Relaxed structures: PdNiSn4

Hydrostatic pressure was applied to PdNiSn4. The atoms and the lattice relaxed at each pressure.

PdNiSn4 (P4/mmm), relaxed in vdW-DF3-opt1 (Quantum ESPRESSO):
{"group": "P4/mmm", "cell": {"a": 4.461, "c": 6.397}, "sites": [["Ni", "1a", 0, 0, 0], ["Pd", "1d", 0.5, 0.5, 0.5], ["Sn", "4i", 0, 0.5, 0.2403]]}

PdNiSn4 (P4/mmm), relaxed in LDA (VASP):
{"group": "P4/mmm", "cell": {"a": 4.422, "c": 6.339}, "sites": [["Ni", "1a", 0, 0, 0], ["Pd", "1d", 0.5, 0.5, 0.5], ["Sn", "4i", 0, 0.5, 0.2411]]}

PdNiSn4 (P4/mmm), relaxed in r2SCAN+rVV10 (VASP):
{"group": "P4/mmm", "cell": {"a": 4.456, "c": 6.389}, "sites": [["Ni", "1a", 0, 0, 0], ["Pd", "1d", 0.5, 0.5, 0.5], ["Sn", "4i", 0, 0.5, 0.2413]]}

PdNiSn4 (P4/mmm), relaxed in HSEsol (our DFT code):
{"group": "P4/mmm", "cell": {"a": 4.426, "c": 6.34}, "sites": [["Ni", "1a", 0, 0, 0], ["Pd", "1d", 0.5, 0.5, 0.5], ["Sn", "4i", 0, 0.5, 0.2407]]}

PdNiSn4 (P4/mmm), at 2 GPa, relaxed in r2SCAN (our DFT code):
{"group": "P4/mmm", "cell": {"a": 4.445, "c": 6.374}, "sites": [["Ni", "1a", 0, 0, 0], ["Pd", "1d", 0.5, 0.5, 0.5], ["Sn", "4i", 0, 0.5, 0.241]]}

PdNiSn4 (P4/mmm), at 2 GPa, relaxed in PBEsol (our DFT code):
{"group": "P4/mmm", "cell": {"a": 4.424, "c": 6.343}, "sites": [["Ni", "1a", 0, 0, 0], ["Pd", "1d", 0.5, 0.5, 0.5], ["Sn", "4i", 0, 0.5, 0.241]]}

PdNiSn4 (P4/mmm), at 2 GPa, relaxed in vdW-DF3-opt1 (Quantum ESPRESSO):
{"group": "P4/mmm", "cell": {"a": 4.428, "c": 6.357}, "sites": [["Ni", "1a", 0, 0, 0], ["Pd", "1d", 0.5, 0.5, 0.5], ["Sn", "4i", 0, 0.5, 0.2403]]}

PdNiSn4 (P4/mmm), at 2 GPa, relaxed in LDA (VASP):
{"group": "P4/mmm", "cell": {"a": 4.393, "c": 6.301}, "sites": [["Ni", "1a", 0, 0, 0], ["Pd", "1d", 0.5, 0.5, 0.5], ["Sn", "4i", 0, 0.5, 0.241]]}

PdNiSn4 (P4/mmm), at 2 GPa, relaxed in r2SCAN+rVV10 (VASP):
{"group": "P4/mmm", "cell": {"a": 4.427, "c": 6.345}, "sites": [["Ni", "1a", 0, 0, 0], ["Pd", "1d", 0.5, 0.5, 0.5], ["Sn", "4i", 0, 0.5, 0.2412]]}

PdNiSn4 (P4/mmm), at 2 GPa, relaxed in HSE06 (our DFT code):
{"group": "P4/mmm", "cell": {"a": 4.441, "c": 6.361}, "sites": [["Ni", "1a", 0, 0, 0], ["Pd", "1d", 0.5, 0.5, 0.5], ["Sn", "4i", 0, 0.5, 0.2408]]}

PdNiSn4 (P4/mmm), at 2 GPa, relaxed in HSEsol (our DFT code):
{"group": "P4/mmm", "cell": {"a": 4.398, "c": 6.3}, "sites": [["Ni", "1a", 0, 0, 0], ["Pd", "1d", 0.5, 0.5, 0.5], ["Sn", "4i", 0, 0.5, 0.2406]]}

PdNiSn4 (P4/mmm), at 4 GPa, relaxed in r2SCAN (our DFT code):
{"group": "P4/mmm", "cell": {"a": 4.416, "c": 6.333}, "sites": [["Ni", "1a", 0, 0, 0], ["Pd", "1d", 0.5, 0.5, 0.5], ["Sn", "4i", 0, 0.5, 0.241]]}

PdNiSn4 (P4/mmm), at 4 GPa, relaxed in PBEsol (our DFT code):
{"group": "P4/mmm", "cell": {"a": 4.396, "c": 6.306}, "sites": [["Ni", "1a", 0, 0, 0], ["Pd", "1d", 0.5, 0.5, 0.5], ["Sn", "4i", 0, 0.5, 0.2409]]}

PdNiSn4 (P4/mmm), at 4 GPa, relaxed in vdW-DF3-opt1 (Quantum ESPRESSO):
{"group": "P4/mmm", "cell": {"a": 4.398, "c": 6.32}, "sites": [["Ni", "1a", 0, 0, 0], ["Pd", "1d", 0.5, 0.5, 0.5], ["Sn", "4i", 0, 0.5, 0.2402]]}

PdNiSn4 (P4/mmm), at 4 GPa, relaxed in LDA (VASP):
{"group": "P4/mmm", "cell": {"a": 4.367, "c": 6.266}, "sites": [["Ni", "1a", 0, 0, 0], ["Pd", "1d", 0.5, 0.5, 0.5], ["Sn", "4i", 0, 0.5, 0.241]]}

PdNiSn4 (P4/mmm), at 4 GPa, relaxed in r2SCAN+rVV10 (VASP):
{"group": "P4/mmm", "cell": {"a": 4.401, "c": 6.304}, "sites": [["Ni", "1a", 0, 0, 0], ["Pd", "1d", 0.5, 0.5, 0.5], ["Sn", "4i", 0, 0.5, 0.2412]]}

PdNiSn4 (P4/mmm), at 4 GPa, relaxed in HSE06 (our DFT code):
{"group": "P4/mmm", "cell": {"a": 4.413, "c": 6.322}, "sites": [["Ni", "1a", 0, 0, 0], ["Pd", "1d", 0.5, 0.5, 0.5], ["Sn", "4i", 0, 0.5, 0.2407]]}

PdNiSn4 (P4/mmm), at 4 GPa, relaxed in HSEsol (our DFT code):
{"group": "P4/mmm", "cell": {"a": 4.373, "c": 6.262}, "sites": [["Ni", "1a", 0, 0, 0], ["Pd", "1d", 0.5, 0.5, 0.5], ["Sn", "4i", 0, 0.5, 0.2406]]}

PdNiSn4 (P4/mmm), at 6 GPa, relaxed in r2SCAN (our DFT code):
{"group": "P4/mmm", "cell": {"a": 4.391, "c": 6.294}, "sites": [["Ni", "1a", 0, 0, 0], ["Pd", "1d", 0.5, 0.5, 0.5], ["Sn", "4i", 0, 0.5, 0.2409]]}

PdNiSn4 (P4/mmm), at 6 GPa, relaxed in PBEsol (our DFT code):
{"group": "P4/mmm", "cell": {"a": 4.37, "c": 6.27}, "sites": [["Ni", "1a", 0, 0, 0], ["Pd", "1d", 0.5, 0.5, 0.5], ["Sn", "4i", 0, 0.5, 0.2409]]}

PdNiSn4 (P4/mmm), at 6 GPa, relaxed in vdW-DF3-opt1 (Quantum ESPRESSO):
{"group": "P4/mmm", "cell": {"a": 4.372, "c": 6.285}, "sites": [["Ni", "1a", 0, 0, 0], ["Pd", "1d", 0.5, 0.5, 0.5], ["Sn", "4i", 0, 0.5, 0.2401]]}

PdNiSn4 (P4/mmm), at 6 GPa, relaxed in LDA (VASP):
{"group": "P4/mmm", "cell": {"a": 4.343, "c": 6.232}, "sites": [["Ni", "1a", 0, 0, 0], ["Pd", "1d", 0.5, 0.5, 0.5], ["Sn", "4i", 0, 0.5, 0.2409]]}

PdNiSn4 (P4/mmm), at 6 GPa, relaxed in r2SCAN+rVV10 (VASP):
{"group": "P4/mmm", "cell": {"a": 4.377, "c": 6.266}, "sites": [["Ni", "1a", 0, 0, 0], ["Pd", "1d", 0.5, 0.5, 0.5], ["Sn", "4i", 0, 0.5, 0.2411]]}

PdNiSn4 (P4/mmm), at 6 GPa, relaxed in HSE06 (our DFT code):
{"group": "P4/mmm", "cell": {"a": 4.388, "c": 6.285}, "sites": [["Ni", "1a", 0, 0, 0], ["Pd", "1d", 0.5, 0.5, 0.5], ["Sn", "4i", 0, 0.5, 0.2406]]}

PdNiSn4 (P4/mmm), at 6 GPa, relaxed in HSEsol (our DFT code):
{"group": "P4/mmm", "cell": {"a": 4.351, "c": 6.225}, "sites": [["Ni", "1a", 0, 0, 0], ["Pd", "1d", 0.5, 0.5, 0.5], ["Sn", "4i", 0, 0.5, 0.2405]]}
